Relaxed structures: YTaO4

Shear strain was applied to YTaO4 between [010] and [100]. The strain is the decrease of the right angle between them, in hundredths of a radian. Only the atoms relaxed in the strained cells.

YTaO4 (P2/c), +1.5% shear strain between [010] and [100], relaxed in HSE06:
{"group": "P-1", "cell": {"a": 5.111, "b": 5.292, "c": 5.475, "alpha": 89.9, "beta": 89.14, "gamma": 83.49}, "sites": [["O", "2i", 0.2497, 0.3998, 0.9126], ["O", "2i", 0.251, 0.8991, 0.0879], ["O", "2i", 0.2699, 0.003, 0.5659], ["O", "2i", 0.2709, 0.5022, 0.4349], ["Ta", "2i", 0.4982, 0.7514, 0.3077], ["Y", "2i", 0.0005, 0.2512, 0.2316]]}

YTaO4 (P2/c), +1.5% shear strain between [010] and [100], relaxed in PBEsol:
{"group": "P-1", "cell": {"a": 5.1, "b": 5.284, "c": 5.419, "alpha": 89.9, "beta": 89.14, "gamma": 83.31}, "sites": [["O", "2i", 0.2496, 0.4015, 0.919], ["O", "2i", 0.251, 0.9005, 0.0806], ["O", "2i", 0.2661, 0.0099, 0.5608], ["O", "2i", 0.2675, 0.5084, 0.4388], ["Ta", "2i", 0.4982, 0.7515, 0.305], ["Y", "2i", 0.0005, 0.2508, 0.2347]]}

YTaO4 (P2/c), +1.5% shear strain between [010] and [100], relaxed in r2SCAN:
{"group": "P-1", "cell": {"a": 5.116, "b": 5.305, "c": 5.459, "alpha": 89.9, "beta": 89.14, "gamma": 83.53}, "sites": [["O", "2i", 0.2506, 0.4011, 0.9158], ["O", "2i", 0.252, 0.9003, 0.0839], ["O", "2i", 0.2677, 0.0081, 0.5633], ["O", "2i", 0.2689, 0.5071, 0.4366], ["Ta", "2i", 0.4982, 0.7515, 0.3052], ["Y", "2i", 0.0005, 0.251, 0.234]]}

YTaO4 (P2/c), +3% shear strain between [010] and [100], relaxed in HSE06:
{"group": "P-1", "cell": {"a": 5.111, "b": 5.292, "c": 5.475, "alpha": 89.8, "beta": 88.28, "gamma": 83.48}, "sites": [["O", "2i", 0.2492, 0.4006, 0.9128], ["O", "2i", 0.2519, 0.8992, 0.0881], ["O", "2i", 0.2693, 0.0036, 0.5664], ["O", "2i", 0.2713, 0.5022, 0.4352], ["Ta", "2i", 0.4965, 0.7528, 0.3075], ["Y", "2i", 0.0011, 0.2525, 0.2319]]}

YTaO4 (P2/c), +3% shear strain between [010] and [100], relaxed in PBEsol:
{"group": "P-1", "cell": {"a": 5.101, "b": 5.284, "c": 5.419, "alpha": 89.8, "beta": 88.28, "gamma": 83.31}, "sites": [["O", "2i", 0.249, 0.4024, 0.9188], ["O", "2i", 0.2518, 0.9004, 0.0802], ["O", "2i", 0.2653, 0.0109, 0.5607], ["O", "2i", 0.2681, 0.5079, 0.4386], ["Ta", "2i", 0.4964, 0.753, 0.3047], ["Y", "2i", 0.0009, 0.2516, 0.2349]]}

YTaO4 (P2/c), +3% shear strain between [010] and [100], relaxed in r2SCAN:
{"group": "P-1", "cell": {"a": 5.116, "b": 5.305, "c": 5.46, "alpha": 89.8, "beta": 88.28, "gamma": 83.53}, "sites": [["O", "2i", 0.25, 0.4018, 0.9157], ["O", "2i", 0.2529, 0.9003, 0.0837], ["O", "2i", 0.267, 0.009, 0.5632], ["O", "2i", 0.2694, 0.5069, 0.4365], ["Ta", "2i", 0.4964, 0.7531, 0.305], ["Y", "2i", 0.0011, 0.252, 0.2342]]}

YTaO4 (P2/c), +4.5% shear strain between [010] and [100], relaxed in HSE06:
{"group": "P-1", "cell": {"a": 5.112, "b": 5.292, "c": 5.476, "alpha": 89.7, "beta": 87.42, "gamma": 83.48}, "sites": [["O", "2i", 0.2487, 0.4016, 0.9131], ["O", "2i", 0.2528, 0.8995, 0.0883], ["O", "2i", 0.2687, 0.0044, 0.5668], ["O", "2i", 0.2716, 0.5023, 0.4355], ["Ta", "2i", 0.4948, 0.7542, 0.3071], ["Y", "2i", 0.0018, 0.2537, 0.2324]]}

YTaO4 (P2/c), +4.5% shear strain between [010] and [100], relaxed in PBEsol:
{"group": "P-1", "cell": {"a": 5.101, "b": 5.284, "c": 5.42, "alpha": 89.7, "beta": 87.42, "gamma": 83.3}, "sites": [["O", "2i", 0.2484, 0.4036, 0.9187], ["O", "2i", 0.2528, 0.9006, 0.0798], ["O", "2i", 0.2645, 0.0121, 0.5606], ["O", "2i", 0.2686, 0.5078, 0.4383], ["Ta", "2i", 0.4947, 0.7546, 0.3042], ["Y", "2i", 0.0015, 0.2524, 0.2352]]}

YTaO4 (P2/c), +4.5% shear strain between [010] and [100], relaxed in r2SCAN:
{"group": "P-1", "cell": {"a": 5.117, "b": 5.305, "c": 5.461, "alpha": 89.7, "beta": 87.42, "gamma": 83.52}, "sites": [["O", "2i", 0.2494, 0.4029, 0.9156], ["O", "2i", 0.2539, 0.9005, 0.0833], ["O", "2i", 0.2662, 0.01, 0.5632], ["O", "2i", 0.2699, 0.507, 0.4363], ["Ta", "2i", 0.4946, 0.7547, 0.3045], ["Y", "2i", 0.0017, 0.2529, 0.2346]]}
